TiCo2Al2 (I4/mmm)

The starting structure is that of Al (Fm-3m), with 1/5 of the Al replaced by Ti and 2/5 of the Al replaced by Co in one ordered arrangement.

How was it computed?
VASP relaxed the cell in PBE, with PBE PAW potentials (Al, Ti_sv, Co), a 450 eV cutoff, Gaussian smearing of 0.1 eV. That geometry also served for LAK (VASP). A copy was also relaxed with the machine-learned potential PET-OMat-S.

Computing times, on virtual CPUs of a shared server
Method | k-points | Work | Runs | Total CPU time
PBE (VASP) | 14×14×14 | 5 cells of 5 atoms, relaxed, some with phonons and elastic constants | 47 | 20 h
LAK (VASP) | 14×14×14 | 2 cells of 5 atoms, fixed geometry | 8 | 3.5 h
PET-OMat-S | n/a | 5 cells of 5 atoms, relaxed, some with phonons and elastic constants | 47 | under 20 s
This crystal was computed as one of a series. A total includes any relaxation, mostly from another method's geometry, and further runs for band edges, spin states, other properties or references, whose cells and meshes can differ.

The density of states is a broadened average over interpolated bands, and can be 20% or more from the value at the Fermi level itself. Bulk TiCo2Al2 was computed with parallel spins. At its relaxed geometry under PBE, the lower of two antiparallel starts ends within 15 meV per magnetic atom, so the true order is left open.

What does the calculation predict?
Property | Method and value
Formation energy (eV/atom) | PBE gives −0.328, PET-OMat-S gives −0.334
Spin moment per atom (μB) | PBE gives 0.51, LAK gives 0.69
Volume per atom (Å³) | PBE gives 13.41, PET-OMat-S gives 13.42
Bulk modulus (GPa) | PBE gives 141, PET-OMat-S gives 134
Density of states at E_F (states/eV per atom) | PBE gives 0.88, LAK gives 0.74
Shear modulus (GPa) | PBE gives 68, PET-OMat-S gives 71
Debye temperature from elasticity (K) | PBE gives 493, PET-OMat-S gives 505

It has no band gap in PBE, and the states at the Fermi level are mainly Co d and Ti d. The force field EAM disagrees on the shear modulus, giving 34 GPa.

What is known of its stability?
At 0 K, PBE finds no imaginary vibration at the zone centre.

Where are the atoms?
{"space_group": "I4/mmm (No. 139)", "abc_angstrom": [2.79, 2.79, 17.222], "angles": [90, 90, 90], "sites": [["Al", "4e", 0, 0, 0.3805], ["Ti", "2a", 0, 0, 0], ["Co", "4e", 0, 0, 0.209]]}